Relaxed structures: InGaAlN3

In InGaAlN3, every N atom was replaced by P, As or Sb. Each began in the structure of InGaAlN3, and the atoms and the lattice relaxed within its symmetry.

InGaAlP3 (P3m1), relaxed in PBEsol (Quantum ESPRESSO):
{"group": "P3m1", "cell": {"a": 3.94, "c": 19.524}, "sites": [["Al", "1a", 0, 0, 0.5001], ["Al", "1b", "1/3", "2/3", 0.0004], ["Ga", "1b", "1/3", "2/3", 0.3394], ["Ga", "1b", "1/3", "2/3", 0.66], ["In", "1a", 0, 0, 0.1685], ["In", "1a", 0, 0, 0.8288], ["P", "1a", 0, 0, 0.0385], ["P", "1a", 0, 0, 0.3783], ["P", "1a", 0, 0, 0.6988], ["P", "1b", "1/3", "2/3", 0.2189], ["P", "1b", "1/3", "2/3", 0.5386], ["P", "1b", "1/3", "2/3", 0.8796]]}

InGaAlAs3 (P3m1), relaxed in PBEsol (Quantum ESPRESSO):
{"group": "P3m1", "cell": {"a": 4.094, "c": 20.286}, "sites": [["Al", "1a", 0, 0, 0.5002], ["Al", "1b", "1/3", "2/3", 0.0005], ["As", "1a", 0, 0, 0.0385], ["As", "1a", 0, 0, 0.3782], ["As", "1a", 0, 0, 0.6994], ["As", "1b", "1/3", "2/3", 0.2182], ["As", "1b", "1/3", "2/3", 0.5387], ["As", "1b", "1/3", "2/3", 0.8794], ["Ga", "1b", "1/3", "2/3", 0.3391], ["Ga", "1b", "1/3", "2/3", 0.6604], ["In", "1a", 0, 0, 0.1682], ["In", "1a", 0, 0, 0.8291]]}

InGaAlSb3 (P3m1), relaxed in PBEsol (Quantum ESPRESSO):
{"group": "P3m1", "cell": {"a": 4.412, "c": 21.822}, "sites": [["Al", "1a", 0, 0, 0.5004], ["Al", "1b", "1/3", "2/3", 0.0003], ["Ga", "1b", "1/3", "2/3", 0.3387], ["Ga", "1b", "1/3", "2/3", 0.6617], ["In", "1a", 0, 0, 0.1681], ["In", "1a", 0, 0, 0.8289], ["Sb", "1a", 0, 0, 0.0392], ["Sb", "1a", 0, 0, 0.3775], ["Sb", "1a", 0, 0, 0.7], ["Sb", "1b", "1/3", "2/3", 0.2172], ["Sb", "1b", "1/3", "2/3", 0.5396], ["Sb", "1b", "1/3", "2/3", 0.8784]]}
